Relaxed structures: Na3Cl2I

In strained Na3Cl2I, one I atom in 4 was replaced by S, Se or Te. All runs used one cell of 24 atoms, in which the atoms and the lattice normal to the strained plane relaxed.

Na3Cl2I (P-3m1), under +2.4% of biaxial strain in the (0001) plane (on the ordered crystal's own axes), relaxed in PBE (VASP):
{"group": "P-3m1", "cell": {"a": 4.328, "c": 10.145}, "sites": [["Cl", "2d", "1/3", "2/3", 0.8477], ["I", "1b", 0, 0, 0.5], ["Na", "1a", 0, 0, 0], ["Na", "2d", "1/3", "2/3", 0.3051]]}

S substituting for I in Na3Cl2I (P-3m1), under +2.4% of biaxial strain in the (0001) plane (on the ordered crystal's own axes), 1 in 4, spin-polarized, relaxed in PBE (VASP):
{"group": "P-3m1", "cell": {"a": 8.656, "c": 10.041}, "sites": [["Cl", "2d", "1/3", "2/3", 0.8484], ["Cl", "6i", 0.1656, 0.3312, 0.1542], ["I", "3f", 0, 0.5, 0.5], ["Na", "1a", 0, 0, 0], ["Na", "2d", "1/3", "2/3", 0.2997], ["Na", "3e", 0, 0.5, 0], ["Na", "6i", 0.1556, 0.3113, 0.6881], ["S", "1b", 0, 0, 0.5]]}

Se substituting for I in Na3Cl2I (P-3m1), under +2.4% of biaxial strain in the (0001) plane (on the ordered crystal's own axes), 1 in 4, spin-polarized, relaxed in PBE (VASP):
{"group": "P-3m1", "cell": {"a": 8.656, "c": 10.114}, "sites": [["Cl", "2d", "1/3", "2/3", 0.8465], ["Cl", "6i", 0.1667, 0.3334, 0.1523], ["I", "3f", 0, 0.5, 0.5], ["Na", "1a", 0, 0, 0], ["Na", "2d", "1/3", "2/3", 0.3013], ["Na", "3e", 0, 0.5, 0], ["Na", "6i", 0.1598, 0.3195, 0.6927], ["Se", "1b", 0, 0, 0.5]]}

Te substituting for I in Na3Cl2I (P-3m1), under +2.4% of biaxial strain in the (0001) plane (on the ordered crystal's own axes), 1 in 4, spin-polarized, relaxed in PBE (VASP):
{"group": "P-3m1", "cell": {"a": 8.656, "c": 10.256}, "sites": [["Cl", "2d", "1/3", "2/3", 0.8457], ["Cl", "6i", 0.1683, 0.3365, 0.1492], ["I", "3f", 0, 0.5, 0.5], ["Na", "1a", 0, 0, 0], ["Na", "2d", "1/3", "2/3", 0.3027], ["Na", "3e", 0, 0.5, 0], ["Na", "6i", 0.1649, 0.3299, 0.6994], ["Te", "1b", 0, 0, 0.5]]}
